Computed properties of AuBiAs (P213)

The starting structure is a calculated one, made by putting other elements into a structure from the Materials Project or the Crystallography Open Database and relaxing it with the learned potential PET-OMat.

Method
Structure relaxed by r2SCAN in our DFT code. Relaxed separately: PBEsol (our DFT code) and the machine-learned potential PET-MAD-S 1.6.

Computing times, on virtual CPUs of a shared AMD EPYC server
Method | k-points | One run
r2SCAN (our DFT code) | 5×5×5 | 81 s on 1 CPU
r2SCAN (VASP) | 5×5×5 | not given
PBEsol (our DFT code) | 5×5×5 | 49 s on 1 CPU
r2SCAN+rVV10 (our DFT code) | 5×5×5 | 55 s on 1 CPU
HSE06 (VASP) | 3×3×3 | not given
PET-MAD-S 1.6 | n/a | under 1 s on 1 CPU
One run is the wall time to compute the 12-atom cell from scratch, at fixed geometry with those k-points, plus any analysis of its bands, orbitals and charges, which differs between methods.

The density of states is a broadened average over interpolated bands, and can be 20% or more from the value at the Fermi level itself.

Structure
Cubic, P213 (No. 198), with a = 6.610 Å
As 4a (0.117, 0.883, 0.383)
Au 4a (0.021, 0.021, 0.021)
Bi 4a (0.375, 0.375, 0.375)

Properties
Property | r2SCAN | PBEsol | PET-MAD-S 1.6
Formation energy (eV/atom) | 0.001 | −0.021 | 0.013
Volume per atom (Å³) | 24.07 | 23.46 | 24.25
Bulk modulus (GPa) | n/a | 89 | 76
Density of states within 0.4 eV of E_F (states/eV per atom) | 0.42 | 0.43 | n/a
Shear modulus (GPa) | n/a | 24 | 22
Debye temperature from elasticity (K) | n/a | 170 | 165
Highest phonon at Γ (cm⁻¹) | n/a | 182 | 175

It has no band gap in r2SCAN.

Stability
At 0 K, PBEsol finds no imaginary vibration at the zone centre.